Relaxed structures: Hf3ReS4Se4

In Hf3ReS4Se4 at 4 GPa, every Hf atom was replaced by Nb, Sn or W. Each began in the structure of Hf3ReS4Se4, and the atoms and the lattice relaxed at 4 GPa within its symmetry.

Nb3ReS4Se4 (P3m1), at 4 GPa, spin-polarized, relaxed in PBE+D3(BJ) (GPAW):
{"group": "P3m1", "cell": {"a": 3.285, "c": 23.405}, "sites": [["Nb", "1a", 0, 0, 0.1255], ["Nb", "1c", "2/3", "1/3", 0.3771], ["Nb", "1c", "2/3", "1/3", 0.8708], ["Re", "1a", 0, 0, 0.6326], ["S", "1a", 0, 0, 0.804], ["S", "1a", 0, 0, 0.937], ["S", "1c", "2/3", "1/3", 0.1911], ["S", "1c", "2/3", "1/3", 0.6942], ["Se", "1a", 0, 0, 0.3041], ["Se", "1a", 0, 0, 0.4508], ["Se", "1c", "2/3", "1/3", 0.0514], ["Se", "1c", "2/3", "1/3", 0.5615]]}

Sn3ReS4Se4 (P3m1), at 4 GPa, relaxed in PBE+D3(BJ) (GPAW):
{"group": "P3m1", "cell": {"a": 3.518, "c": 22.8}, "sites": [["Re", "1a", 0, 0, 0.6324], ["S", "1a", 0, 0, 0.799], ["S", "1a", 0, 0, 0.9411], ["S", "1c", "2/3", "1/3", 0.1965], ["S", "1c", "2/3", "1/3", 0.691], ["Se", "1a", 0, 0, 0.3001], ["Se", "1a", 0, 0, 0.4553], ["Se", "1c", "2/3", "1/3", 0.0479], ["Se", "1c", "2/3", "1/3", 0.5646], ["Sn", "1a", 0, 0, 0.1254], ["Sn", "1c", "2/3", "1/3", 0.3768], ["Sn", "1c", "2/3", "1/3", 0.87]]}
